Relaxed structures: FeNi2Au

Biaxial strain was applied to FeNi2Au in the (0001) plane. Positive strain is tensile. The atoms and the rest of the lattice relaxed, so that the only stress is the imposed one.

FeNi2Au (R-3m), spin-polarized, relaxed in r2SCAN (VASP):
{"group": "R-3m", "cell": {"a": 2.71, "c": 24.583}, "sites": [["Au", "3b", 0, 0, 0.5], ["Fe", "3a", 0, 0, 0], ["Ni", "6c", 0, 0, 0.2581]]}

FeNi2Au (R-3m), -1.5% biaxial strain in the (0001) plane, spin-polarized, relaxed in r2SCAN (VASP):
{"group": "R-3m", "cell": {"a": 2.671, "c": 24.986}, "sites": [["Au", "3b", 0, 0, 0.5], ["Fe", "3a", 0, 0, 0], ["Ni", "6c", 0, 0, 0.2577]]}

FeNi2Au (R-3m), -1.5% biaxial strain in the (0001) plane, spin-polarized, relaxed in PBEsol (VASP):
{"group": "R-3m", "cell": {"a": 2.611, "c": 25.146}, "sites": [["Au", "3b", 0, 0, 0.5], ["Fe", "3a", 0, 0, 0], ["Ni", "6c", 0, 0, 0.2571]]}

FeNi2Au (R-3m), -0.75% biaxial strain in the (0001) plane, spin-polarized, relaxed in r2SCAN (VASP):
{"group": "R-3m", "cell": {"a": 2.691, "c": 24.773}, "sites": [["Au", "3b", 0, 0, 0.5], ["Fe", "3a", 0, 0, 0], ["Ni", "6c", 0, 0, 0.2579]]}

FeNi2Au (R-3m), -0.75% biaxial strain in the (0001) plane, spin-polarized, relaxed in PBEsol (VASP):
{"group": "R-3m", "cell": {"a": 2.631, "c": 24.983}, "sites": [["Au", "3b", 0, 0, 0.5], ["Fe", "3a", 0, 0, 0], ["Ni", "6c", 0, 0, 0.2571]]}

FeNi2Au (R-3m), +0.75% biaxial strain in the (0001) plane, spin-polarized, relaxed in r2SCAN (VASP):
{"group": "R-3m", "cell": {"a": 2.732, "c": 24.388}, "sites": [["Au", "3b", 0, 0, 0.5], ["Fe", "3a", 0, 0, 0], ["Ni", "6c", 0, 0, 0.2583]]}

FeNi2Au (R-3m), +0.75% biaxial strain in the (0001) plane, spin-polarized, relaxed in PBEsol (VASP):
{"group": "R-3m", "cell": {"a": 2.671, "c": 24.64}, "sites": [["Au", "3b", 0, 0, 0.5], ["Fe", "3a", 0, 0, 0], ["Ni", "6c", 0, 0, 0.2572]]}

FeNi2Au (R-3m), +1.5% biaxial strain in the (0001) plane, spin-polarized, relaxed in r2SCAN (VASP):
{"group": "R-3m", "cell": {"a": 2.752, "c": 24.216}, "sites": [["Au", "3b", 0, 0, 0.5], ["Fe", "3a", 0, 0, 0], ["Ni", "6c", 0, 0, 0.2584]]}

FeNi2Au (R-3m), +1.5% biaxial strain in the (0001) plane, spin-polarized, relaxed in PBEsol (VASP):
{"group": "R-3m", "cell": {"a": 2.69, "c": 24.465}, "sites": [["Au", "3b", 0, 0, 0.5], ["Fe", "3a", 0, 0, 0], ["Ni", "6c", 0, 0, 0.2572]]}

FeNi2Au (R-3m), +1.5% biaxial strain in the (0001) plane, other dimensions held, spin-polarized, relaxed in r2SCAN (VASP):
{"group": "R-3m", "cell": {"a": 2.752, "c": 24.569}, "sites": [["Au", "3b", 0, 0, 0.5], ["Fe", "3a", 0, 0, 0], ["Ni", "6c", 0, 0, 0.2586]]}

FeNi2Au (R-3m), +1.5% biaxial strain in the (0001) plane, other dimensions held, spin-polarized, relaxed in PBEsol (VASP):
{"group": "R-3m", "cell": {"a": 2.69, "c": 24.815}, "sites": [["Au", "3b", 0, 0, 0.5], ["Fe", "3a", 0, 0, 0], ["Ni", "6c", 0, 0, 0.2573]]}
